Relaxed structures: NbRh

In NbRh, one Nb atom in 16 was replaced by Zr or Mo. All runs used one cell of 32 atoms, in which the atoms and the lattice relaxed.

Zr substituting for Nb in NbRh (P4/mmm), 1 in 16, relaxed in r2SCAN (VASP):
{"group": "I4/mmm", "cell": {"a": 8.115, "c": 15.315}, "sites": [["Nb", "2b", 0, 0, 0.5], ["Nb", "4c", 0, 0.5, 0], ["Nb", "4d", 0, 0.5, 0.25], ["Nb", "4e", 0, 0, 0.2468], ["Nb", "8f", 0.25, 0.25, 0.25], ["Nb", "8h", 0.2372, 0.2372, 0.5], ["Rh", "16n", 0, 0.2495, 0.3724], ["Rh", "16n", 0, 0.2527, 0.123], ["Zr", "2a", 0, 0, 0]]}

Zr substituting for Nb in NbRh (P4/mmm), 1 in 16, relaxed in PBEsol (VASP):
{"group": "I4/mmm", "cell": {"a": 8.042, "c": 15.254}, "sites": [["Nb", "2b", 0, 0, 0.5], ["Nb", "4c", 0, 0.5, 0], ["Nb", "4d", 0, 0.5, 0.25], ["Nb", "4e", 0, 0, 0.247], ["Nb", "8f", 0.25, 0.25, 0.25], ["Nb", "8h", 0.2388, 0.2388, 0.5], ["Rh", "16n", 0, 0.2494, 0.3728], ["Rh", "16n", 0, 0.2528, 0.1238], ["Zr", "2a", 0, 0, 0]]}

Mo substituting for Nb in NbRh (P4/mmm), 1 in 16, relaxed in r2SCAN (VASP):
{"group": "I4/mmm", "cell": {"a": 8.061, "c": 15.359}, "sites": [["Mo", "2a", 0, 0, 0], ["Nb", "2b", 0, 0, 0.5], ["Nb", "4c", 0, 0.5, 0], ["Nb", "4d", 0, 0.5, 0.25], ["Nb", "4e", 0, 0, 0.2537], ["Nb", "8f", 0.25, 0.25, 0.25], ["Nb", "8h", 0.2348, 0.2348, 0], ["Rh", "16n", 0, 0.2485, 0.1269], ["Rh", "16n", 0, 0.2494, 0.3803]]}

Mo substituting for Nb in NbRh (P4/mmm), 1 in 16, relaxed in PBEsol (VASP):
{"group": "I4/mmm", "cell": {"a": 7.99, "c": 15.293}, "sites": [["Mo", "2a", 0, 0, 0], ["Nb", "2b", 0, 0, 0.5], ["Nb", "4c", 0, 0.5, 0], ["Nb", "4d", 0, 0.5, 0.25], ["Nb", "4e", 0, 0, 0.2531], ["Nb", "8f", 0.25, 0.25, 0.25], ["Nb", "8h", 0.2368, 0.2368, 0], ["Rh", "16n", 0, 0.2485, 0.1265], ["Rh", "16n", 0, 0.2496, 0.379]]}
